LuTiN2 (R-3m)

LuTiN2 was modelled from YTiN2 (R-3m) by replacing Y by Lu.

The geometry is from r2SCAN (our DFT code, 500 eV cutoff) under symmetry constraints. Values from the hybrid HSE06 (our DFT code) follow a separate relaxation.

Computing times, on virtual CPUs of a shared AMD EPYC server
Method | k-points | One run
r2SCAN (our DFT code) | 15×15×15 | 64 s on 1 CPU
r2SCAN-L (VASP) | 15×15×15 | not given
r2SCAN+SOC (our DFT code) | 15×15×15 | 2.2 min on 1 CPU
HSE03 (our DFT code) | 12×12×12 | 24 s on 8 CPUs
HSE06 (our DFT code) | 12×12×12 | 30 s on 8 CPUs
One run is the wall time to compute the 4-atom cell from scratch, at fixed geometry with those k-points, plus any analysis of its bands, orbitals and charges, which differs between methods.

The plasma energy is the unscreened one, from the bands' slopes on the Fermi surface, which was sampled on a fine grid of its own, and not on the k-mesh. It is not the plasmon's energy, which is shifted by transitions between bands. Among metals that have been measured, Drude fits to optical data mostly come within 10% of such values for simple and noble metals. They are up to about 40% lower for transition metals and their compounds, and lower still for strongly correlated ones. The mean over directions is a root mean square. The resistivity is only the part that phonons cause in a perfect, ordered crystal, by the Boltzmann equation with harmonic phonons and no thermal expansion. In tests, half of 74 compounds measured 1.1 to 2 times r2SCAN's value, or 1.2 to 2.1 times PBEsol's, in part from their defects. A quarter measured more, carbides often several times as much, and a few about a third less than was computed. The mean over directions is the inverse of the mean conductivity, and is near a polycrystal's value. HSE06 tends to make a metal's bands too wide and its moments too large, so a GGA is often nearer to measurement.

Trigonal, R-3m (No. 166, hexagonal axes), with a = 3.152 Å, c = 15.560 Å
N 6c (0, 0, 0.2423)
Ti 3b (0, 0, 1/2)
Lu 3a (0, 0, 0)

Formation energy (eV/atom): r2SCAN gives −1.938, HSE06 gives −1.772
Volume per atom (Å³): r2SCAN gives 11.16, HSE06 gives 11.10
Resistivity from phonons at 300 K (mean over directions), in μΩ cm: r2SCAN gives 18.8
Drude plasma energy (mean over directions), in eV: r2SCAN gives 5.42

It has no band gap in r2SCAN, and the states at the Fermi level are mainly Ti d. It has none in HSE03 or HSE06 either.

At 0 K, r2SCAN finds no imaginary vibration in a supercell of 500 atoms.